Crystal record: K2Ag2ZrTe4 (C222)

The starting structure is a calculated one, made by putting other elements into a structure from the Materials Project or the Crystallography Open Database and relaxing it with the learned potential PET-OMat.

How was it computed?
Structure relaxed by HSE06 in the program VASP. Relaxed separately: r2SCAN (VASP) and the machine-learned potential SevenNet-l3i5.

Computing times, on virtual CPUs of a shared Intel Xeon server
Method | k-points | One run
HSE06 (VASP) | 2×2×2 | 4.6 min on 4 CPUs
r2SCAN (VASP) | 4×4×4 | 3.7 min on 2 CPUs
revTPSS (VASP) | 4×4×4 | 4.3 min on 2 CPUs
SCAN+rVV10 (VASP) | 4×4×4 | 3.8 min on 6 CPUs
RS-DDH (VASP) | 2×2×2 | 3.8 min on 4 CPUs
SevenNet-l3i5 | n/a | under 1 s on 1 CPU
One run is the wall time to compute the 9-atom cell from scratch, at fixed geometry with those k-points, plus any analysis of its bands, orbitals and charges, which differs between methods. One run of RS-DDH (VASP) leaves out the run for its permittivity. Semilocal runs correct the energies, forces and stresses of HSE06 (VASP) for a coarse k-mesh, and a single run's time leaves them out.

Spin-orbit coupling is left out of the properties listed below, though the crystal holds Te. The HSE06 k-mesh is coarse, which can put its gap about 0.1 eV off.

Where are the atoms?
The crystal is orthorhombic (C222). Its primitive cell in extended XYZ format, in Å:
9
Lattice="3.2561 -7.3774 0 3.2561 7.3774 0 0 0 6.5062" pbc="T T T"
K 1.628 3.689 1.612
K 1.628 -3.689 4.894
Zr 3.256 0 0
Ag 0 0 0
Ag 3.256 0 3.253
Te 4.816 -1.644 4.947
Te 1.697 1.644 4.947
Te 4.816 1.644 1.559
Te 1.697 -1.644 1.559

What is known of its stability?
At 0 K, PBEsol in the program GPAW finds no imaginary vibration at the zone centre, though SevenNet-l3i5 finds almost no stiffness against one strain.

What does the calculation predict?
Band gap (eV): HSE06 gives 2.00, r2SCAN gives 1.57
Formation energy (eV/atom): HSE06 gives −0.897, r2SCAN gives −0.900, SevenNet-l3i5 gives −0.786
Volume per atom (Å³): HSE06 gives 34.73, r2SCAN gives 34.23, SevenNet-l3i5 gives 35.32
Bulk modulus (GPa): HSE06 gives 18, r2SCAN gives 21
Harmonic-mean hole mass (m_e): r2SCAN gives 0.67
Shear modulus (GPa): HSE06 gives 6, r2SCAN gives 8

In HSE06 the gap is indirect; the valence edge is mainly Te p; the conduction edge is mainly Zr d. BLYP in the program VASP disagrees on the volume per atom, giving 38.24 Å³.